Relaxed structures: Mg4Rh2PtAu

In Mg4Rh2PtAu, every Pt atom was replaced by Co, Ni or Ir. Each began in the structure of Mg4Rh2PtAu, and the atoms and the lattice relaxed within its symmetry.

Mg4Rh2CoAu (R-3m), spin-polarized, relaxed in PBEsol (VASP):
{"group": "R-3m", "cell": {"a": 4.377, "c": 21.464}, "sites": [["Au", "3b", 0, 0, 0.5], ["Co", "3a", 0, 0, 0], ["Mg", "6c", 0, 0, 0.1212], ["Mg", "6c", 0, 0, 0.3717], ["Rh", "6c", 0, 0, 0.2493]]}

Mg4Rh2NiAu (R-3m), relaxed in PBEsol (VASP):
{"group": "R-3m", "cell": {"a": 4.377, "c": 21.456}, "sites": [["Au", "3b", 0, 0, 0.5], ["Mg", "6c", 0, 0, 0.1213], ["Mg", "6c", 0, 0, 0.3719], ["Ni", "3a", 0, 0, 0], ["Rh", "6c", 0, 0, 0.2495]]}

Mg4Rh2IrAu (R-3m), relaxed in PBEsol (VASP):
{"group": "R-3m", "cell": {"a": 4.405, "c": 21.54}, "sites": [["Au", "3b", 0, 0, 0.5], ["Ir", "3a", 0, 0, 0], ["Mg", "6c", 0, 0, 0.1223], ["Mg", "6c", 0, 0, 0.3722], ["Rh", "6c", 0, 0, 0.2486]]}
